Relaxed structures: HfSiC2

Superlattices of HfSiC2 and NbSiC2 were built with (001) interfaces. Each has n planes of Hf and then n of Nb, and n was varied. Indices refer to the conventional cell of the ordered crystal (Pmc21). Each stands free: its atoms and lattice relaxed, so the two kinds of layer share one in-plane lattice. The two pure crystals are given unstrained, in the same structure.

HfSiC2 (Pmc21), relaxed in PBEsol (GPAW):
{"group": "Pmc2_1", "cell": {"a": 3.341, "b": 6.216, "c": 4.837}, "sites": [["C", "2a", 0, 0.3175, 0.0767], ["C", "2b", 0.5, 0.1243, 0.6225], ["Hf", "2a", 0, 0.3228, 0.5427], ["Si", "2b", 0.5, 0.1608, 0.0081]]}

HfNbSi2C4 (Pm), 1 + 1 superlattice, relaxed in PBEsol (GPAW):
{"group": "Pm", "cell": {"a": 4.729, "b": 3.295, "c": 6.196, "beta": 90.8}, "sites": [["C", "1a", 0.4288, 0, 0.6795], ["C", "1a", 0.9104, 0, 0.3108], ["C", "1b", 0.3911, 0.5, 0.133], ["C", "1b", 0.8871, 0.5, 0.8769], ["Hf", "1a", 0.9503, 0, 0.6714], ["Nb", "1a", 0.4497, 0, 0.327], ["Si", "1b", 0.4922, 0.5, 0.8375], ["Si", "1b", 0.9904, 0.5, 0.1638]]}

HfNbSi2C4 (Pm), 2 + 2 superlattice, relaxed in r2SCAN (VASP):
{"group": "Pm", "cell": {"a": 6.157, "b": 3.3, "c": 9.636, "beta": 90.3}, "sites": [["C", "1a", 0.3116, 0, 0.5369], ["C", "1a", 0.312, 0, 0.0464], ["C", "1a", 0.6847, 0, 0.7886], ["C", "1a", 0.6931, 0, 0.2917], ["C", "1b", 0.1228, 0.5, 0.8094], ["C", "1b", 0.1368, 0.5, 0.3074], ["C", "1b", 0.864, 0.5, 0.5551], ["C", "1b", 0.8757, 0.5, 0.0602], ["Hf", "1a", 0.3231, 0, 0.7686], ["Hf", "1a", 0.6741, 0, 0.0242], ["Nb", "1a", 0.3343, 0, 0.2803], ["Nb", "1a", 0.668, 0, 0.5231], ["Si", "1b", 0.159, 0.5, 0.0027], ["Si", "1b", 0.1594, 0.5, 0.5018], ["Si", "1b", 0.8365, 0.5, 0.7519], ["Si", "1b", 0.8448, 0.5, 0.2517]]}

HfNbSi2C4 (Pm), 2 + 2 superlattice, relaxed in PBEsol (GPAW):
{"group": "Pm", "cell": {"a": 6.194, "b": 3.301, "c": 9.436, "beta": 90.22}, "sites": [["C", "1a", 0.3126, 0, 0.0437], ["C", "1a", 0.3157, 0, 0.5354], ["C", "1a", 0.6832, 0, 0.7861], ["C", "1a", 0.6891, 0, 0.2912], ["C", "1b", 0.1202, 0.5, 0.8049], ["C", "1b", 0.1391, 0.5, 0.3045], ["C", "1b", 0.8643, 0.5, 0.5501], ["C", "1b", 0.8765, 0.5, 0.0583], ["Hf", "1a", 0.3235, 0, 0.7729], ["Hf", "1a", 0.6732, 0, 0.0273], ["Nb", "1a", 0.3352, 0, 0.281], ["Nb", "1a", 0.6681, 0, 0.5258], ["Si", "1b", 0.1601, 0.5, 0.0041], ["Si", "1b", 0.1628, 0.5, 0.5056], ["Si", "1b", 0.8332, 0.5, 0.753], ["Si", "1b", 0.8434, 0.5, 0.256]]}

NbSiC2 (Pmc21), relaxed in PBEsol (GPAW):
{"group": "Pmc2_1", "cell": {"a": 3.284, "b": 6.131, "c": 4.604}, "sites": [["C", "2a", 0, 0.3099, 0.0784], ["C", "2b", 0.5, 0.1366, 0.595], ["Nb", "2a", 0, 0.3349, 0.5645], ["Si", "2b", 0.5, 0.1622, 0.0122]]}
